Relaxed structures: Hf3Si2

One point defect at a time was put into Hf3Si2: Hf vacancy (6-fold site); Hf interstitial. The perfect cell has 30 atoms. Its lattice was held, and the atoms relaxed.

A neutral Hf interstitial in Hf3Si2 (P4/mbm), 30-atom cell, relaxed in r2SCAN:
{"group": "P4/m", "cell": {"a": 7.005, "c": 10.966}, "sites": [["Hf", "1a", 0, 0, 0], ["Hf", "2g", 0, 0, 0.3377], ["Hf", "2h", 0.5, 0.5, 0.1115], ["Hf", "2h", 0.5, 0.5, 0.3506], ["Hf", "4k", 0.1699, 0.3243, 0.5], ["Hf", "8l", 0.1542, 0.3141, 0.1728], ["Si", "4j", 0.1335, 0.6199, 0], ["Si", "8l", 0.1272, 0.621, 0.3377]]}

A neutral Hf interstitial in Hf3Si2 (P4/mbm), 30-atom cell, relaxed in PBEsol:
{"group": "P4/m", "cell": {"a": 6.979, "c": 10.817}, "sites": [["Hf", "1a", 0, 0, 0], ["Hf", "2g", 0, 0, 0.3374], ["Hf", "2h", 0.5, 0.5, 0.1133], ["Hf", "2h", 0.5, 0.5, 0.3531], ["Hf", "4k", 0.1694, 0.3232, 0.5], ["Hf", "8l", 0.1542, 0.3134, 0.1721], ["Si", "4j", 0.1344, 0.6189, 0], ["Si", "8l", 0.128, 0.6208, 0.3374]]}
